Relaxed structures: In3AlN3Sb

One point defect at a time was put into In3AlN3Sb: Sb-on-Al antisite; Al-on-Sb antisite. The perfect cell has 32 atoms. Its lattice was held, and the atoms relaxed.

A neutral Sb-on-Al antisite in In3AlN3Sb (Pmm2), 32-atom cell, relaxed in PBEsol (VASP):
{"group": "Fmm2", "cell": {"a": 14.543, "b": 14.586, "c": 10.76}, "sites": [["Al", "4a", 0, 0, 0.1799], ["Al", "8c", 0, 0.2441, 0.1908], ["In", "8b", 0.25, 0.25, 0.1079], ["In", "8d", 0.2372, 0, 0.1027], ["In", "16e", 0.1398, 0.122, 0.3574], ["In", "16e", 0.1464, 0.1268, 0.8504], ["N", "8d", 0.1205, 0, 0.2418], ["N", "8d", 0.1607, 0, 0.7446], ["N", "16e", 0.1273, 0.2463, 0.2418], ["N", "16e", 0.2496, 0.1264, 0.4932], ["Sb", "4a", 0, 0, 0.7146], ["Sb", "8c", 0, 0.126, 0.0061], ["Sb", "8c", 0, 0.1296, 0.5232]]}

A neutral Al-on-Sb antisite in In3AlN3Sb (Pmm2), 32-atom cell, relaxed in PBEsol (VASP):
{"group": "Fmm2", "cell": {"a": 14.543, "b": 14.586, "c": 10.76}, "sites": [["Al", "4a", 0, 0, 0.3892], ["Al", "8c", 0, 0.1028, 0.5847], ["Al", "8c", 0, 0.1365, 0.0439], ["In", "8d", 0.1276, 0, 0.2212], ["In", "8d", 0.1518, 0, 0.7398], ["In", "16e", 0.1389, 0.2484, 0.2312], ["In", "16e", 0.2466, 0.1258, 0.4832], ["N", "8b", 0.25, 0.25, 0.366], ["N", "8d", 0.237, 0, 0.3705], ["N", "16e", 0.1259, 0.1282, 0.1062], ["N", "16e", 0.1282, 0.1233, 0.625], ["Sb", "4a", 0, 0, 0.8865], ["Sb", "8c", 0, 0.2174, 0.3948]]}
